Crystal record: TaNbMo2P4 (Pmm2)

This crystal was built from NbMoP2 (Pmm2; itself made from MoP by substitution) by making a 1 + 1 superlattice of Nb and Ta (001) planes ({10-10} on the underlying hexagonal axes).

PBEsol: plane-wave DFT (GPAW), gave the structure
SevenNet-l3i5: machine-learned potential, relaxed for itself
PBE: plane-wave DFT (VASP), relaxed for itself

Computing times, on virtual CPUs of a shared server
Method | k-points | One run
PBEsol (GPAW) | 11×11×3 | 84 s on 4 CPUs
PBE (VASP) | 11×11×3 | not given
r2SCAN (GPAW) | 11×11×3 | 3.1 min on 8 CPUs
SevenNet-l3i5 | n/a | under 1 s on 1 CPU
One run is the wall time to compute the 8-atom cell from scratch, at fixed geometry with those k-points, plus any analysis of its bands, orbitals and charges, which differs between methods.

The density of states is a broadened average over interpolated bands, and can be 20% or more from the value at the Fermi level itself. The formation energy's elemental references include orthorhombic P.

The crystal is orthorhombic (Pmm2). Its primitive cell in extended XYZ format, in Å:
8
Lattice="3.2403 0 0 0 3.247 0 0 0 11.2801" pbc="T T T"
P 1.62 1.623 4.739
P 1.62 1.623 10.369
P 1.62 0 1.847
P 1.62 0 7.488
Ta 0 1.623 2.832
Nb 0 1.623 8.465
Mo 0 0 5.63
Mo 0 0 11.27

Property | PBEsol | SevenNet-l3i5 | PBE
Formation energy (eV/atom) | −0.912 | −0.852 | −0.822
Volume per atom (Å³) | 14.84 | 15.33 | 15.26
Bulk modulus (GPa) | n/a | 221 | n/a
Density of states within 0.4 eV of E_F (states/eV per atom) | 0.35 | n/a | 0.36

It has no band gap in PBEsol.

At 0 K, SevenNet-l3i5 finds no imaginary vibration in a supercell of 32 atoms.